BaLaN4 (C2)

BaLaN4 was derived from SrLaN4 (C2) by replacing Sr by Ba.

How was it computed?
r2SCAN: meta-GGA DFT (our DFT code), gave the structure
PBEsol: plane-wave DFT (our DFT code), relaxed for itself

Computing times, on virtual CPUs of a shared AMD EPYC server
Method | k-points | One run
r2SCAN (our DFT code) | 11×11×6 | 89 s on 1 CPU
PBEsol (our DFT code) | 11×11×6 | 57 s on 1 CPU
SCAN+rVV10 (VASP) | 11×11×6 | not given
r2SCAN+SOC (our DFT code) | 11×11×6 | 1.8 min on 2 CPUs
HSE06 (our DFT code) | 9×9×5 | 70 s on 4 CPUs
One run is the wall time to compute the 6-atom cell from scratch, at fixed geometry with those k-points, plus any analysis of its bands, orbitals and charges, which differs between methods.

The plasma energy is the unscreened one, from the bands' slopes on the Fermi surface, which was sampled on a fine grid of its own, and not on the k-mesh. It is not the plasmon's energy, which is shifted by transitions between bands. Among metals that have been measured, Drude fits to optical data mostly come within 10% of such values for simple and noble metals. They are up to about 40% lower for transition metals and their compounds, and lower still for strongly correlated ones. The mean over directions is a root mean square. The resistivity is only the part that phonons cause in a perfect, ordered crystal, by the Boltzmann equation with harmonic phonons and no thermal expansion. In tests, half of 74 compounds measured 1.1 to 2 times r2SCAN's value, or 1.2 to 2.1 times PBEsol's, in part from their defects. A quarter measured more, carbides often several times as much, and a few about a third less than was computed. The mean over directions is the inverse of the mean conductivity, and is near a polycrystal's value.

What does the calculation predict?
Method | Formation energy (eV/atom) | Volume per atom (Å³) | Resistivity from phonons at 300 K (mean over directions), in μΩ cm | Drude plasma energy (mean over directions), in eV
r2SCAN | −0.833 | 16.32 | 25.3 | 4.61
PBEsol | −0.836 | 15.74 | 22.0 | 4.67

It has no band gap in r2SCAN, and the states at the Fermi level are mainly N p. It has none in HSE06 either.

What is known of its stability?
At 0 K, r2SCAN finds no imaginary vibration in a supercell of 192 atoms, though the machine-learned potential PET-OMAD-S finds it unstable, with imaginary vibration in a supercell of 24 atoms (down to 49i cm⁻¹).

Where are the atoms?
The crystal is monoclinic (C2). Its primitive cell in POSCAR format:
BaLaN4
1.0
3.4413 -2.105 0.0018
3.4413 2.105 0.0018
-1.6558 0 6.7597
N Ba La
4 1 1
Direct
0.3683 0.0226 0.6809
0.9774 0.6317 0.3191
0.6542 0.757 0.2254
0.243 0.3458 0.7746
0.0096 0.9904 0
0.6012 0.3988 0.5